Relaxed structures: Li2MnO3

Hydrostatic pressure was applied to Li2MnO3. The atoms and the lattice relaxed at each pressure.

Li2MnO3 (C2/m), at 3 GPa, spin-polarized, relaxed in LDA (VASP):
{"group": "C2/m", "cell": {"a": 4.801, "b": 8.303, "c": 4.862, "beta": 109.41}, "sites": [["Li", "2b", 0, 0.5, 0], ["Li", "2c", 0, 0, 0.5], ["Li", "4h", 0, 0.3404, 0.5], ["Mn", "4g", 0, 0.1671, 0], ["O", "4i", 0.2232, 0, 0.2308], ["O", "8j", 0.246, 0.1773, 0.7717]]}

Li2MnO3 (C2/m), at 6 GPa, spin-polarized, relaxed in LDA (VASP):
{"group": "C2/m", "cell": {"a": 4.771, "b": 8.253, "c": 4.824, "beta": 109.38}, "sites": [["Li", "2b", 0, 0.5, 0], ["Li", "2c", 0, 0, 0.5], ["Li", "4h", 0, 0.3408, 0.5], ["Mn", "4g", 0, 0.1672, 0], ["O", "4i", 0.2252, 0, 0.2321], ["O", "8j", 0.2463, 0.1765, 0.7698]]}

Li2MnO3 (C2/m), at 9 GPa, spin-polarized, relaxed in LDA (VASP):
{"group": "C2/m", "cell": {"a": 4.743, "b": 8.207, "c": 4.79, "beta": 109.37}, "sites": [["Li", "2b", 0, 0.5, 0], ["Li", "2c", 0, 0, 0.5], ["Li", "4h", 0, 0.3411, 0.5], ["Mn", "4g", 0, 0.1672, 0], ["O", "4i", 0.227, 0, 0.2333], ["O", "8j", 0.2465, 0.1758, 0.768]]}

Li2MnO3 (C2/m), at 12 GPa, spin-polarized, relaxed in LDA (VASP):
{"group": "C2/m", "cell": {"a": 4.717, "b": 8.164, "c": 4.759, "beta": 109.36}, "sites": [["Li", "2b", 0, 0.5, 0], ["Li", "2c", 0, 0, 0.5], ["Li", "4h", 0, 0.3412, 0.5], ["Mn", "4g", 0, 0.1673, 0], ["O", "4i", 0.2287, 0, 0.2344], ["O", "8j", 0.2467, 0.1751, 0.7664]]}
